Relaxed structures: VMnCoPt

In VMnCoPt, every V atom was replaced by Nb or Hf. Each began in the structure of VMnCoPt, and the atoms and the lattice relaxed within its symmetry.

VMnCoPt (Pmmm), spin-polarized, relaxed in BLYP (SIESTA) (doubtful):
{"group": "Pmmm", "cell": {"a": 3.759, "b": 3.764, "c": 3.86}, "sites": [["Co", "1f", 0.5, 0.5, 0], ["Mn", "1g", 0, 0.5, 0.5], ["Pt", "1d", 0.5, 0, 0.5], ["V", "1a", 0, 0, 0]]}

NbMnCoPt (Pmmm), spin-polarized, relaxed in LDA (our DFT code):
{"group": "Pmmm", "cell": {"a": 3.584, "b": 3.766, "c": 3.8}, "sites": [["Co", "1d", 0.5, 0, 0.5], ["Mn", "1f", 0.5, 0.5, 0], ["Nb", "1a", 0, 0, 0], ["Pt", "1g", 0, 0.5, 0.5]]}

NbMnCoPt (Pmmm), spin-polarized, relaxed in r2SCAN (our DFT code) (doubtful):
{"group": "Pmmm", "cell": {"a": 3.729, "b": 3.791, "c": 3.965}, "sites": [["Co", "1f", 0.5, 0.5, 0], ["Mn", "1d", 0.5, 0, 0.5], ["Nb", "1a", 0, 0, 0], ["Pt", "1g", 0, 0.5, 0.5]]}

HfMnCoPt (Pmmm), spin-polarized, relaxed in LDA (our DFT code):
{"group": "Pmmm", "cell": {"a": 3.663, "b": 3.791, "c": 3.973}, "sites": [["Co", "1f", 0.5, 0.5, 0], ["Hf", "1a", 0, 0, 0], ["Mn", "1g", 0, 0.5, 0.5], ["Pt", "1d", 0.5, 0, 0.5]]}

HfMnCoPt (Pmmm), spin-polarized, relaxed in r2SCAN (our DFT code) (doubtful):
{"group": "Pmmm", "cell": {"a": 3.337, "b": 4.301, "c": 4.313}, "sites": [["Co", "1f", 0.5, 0.5, 0], ["Hf", "1a", 0, 0, 0], ["Mn", "1g", 0, 0.5, 0.5], ["Pt", "1d", 0.5, 0, 0.5]]}

HfMnCoPt (Pmmm), spin-polarized, relaxed in BLYP (SIESTA):
{"group": "Pmmm", "cell": {"a": 3.704, "b": 4.022, "c": 4.165}, "sites": [["Co", "1f", 0.5, 0.5, 0], ["Hf", "1a", 0, 0, 0], ["Mn", "1g", 0, 0.5, 0.5], ["Pt", "1d", 0.5, 0, 0.5]]}

HfMnCoPt (Pmmm), held on the lattice of VMnCoPt, spin-polarized, relaxed in PBEsol (VASP) (doubtful):
{"group": "Pmmm", "cell": {"a": 3.596, "b": 3.652, "c": 3.692}, "sites": [["Co", "1d", 0.5, 0, 0.5], ["Hf", "1a", 0, 0, 0], ["Mn", "1f", 0.5, 0.5, 0], ["Pt", "1g", 0, 0.5, 0.5]]}

HfMnCoPt (Pmmm), held on the lattice of VMnCoPt, spin-polarized, relaxed in LDA (our DFT code):
{"group": "Pmmm", "cell": {"a": 3.554, "b": 3.602, "c": 3.666}, "sites": [["Co", "1d", 0.5, 0, 0.5], ["Hf", "1a", 0, 0, 0], ["Mn", "1f", 0.5, 0.5, 0], ["Pt", "1g", 0, 0.5, 0.5]]}

HfMnCoPt (Pmmm), held on the lattice of VMnCoPt, spin-polarized, relaxed in r2SCAN (our DFT code) (doubtful):
{"group": "Pmmm", "cell": {"a": 3.656, "b": 3.79, "c": 3.857}, "sites": [["Co", "1f", 0.5, 0.5, 0], ["Hf", "1a", 0, 0, 0], ["Mn", "1g", 0, 0.5, 0.5], ["Pt", "1d", 0.5, 0, 0.5]]}
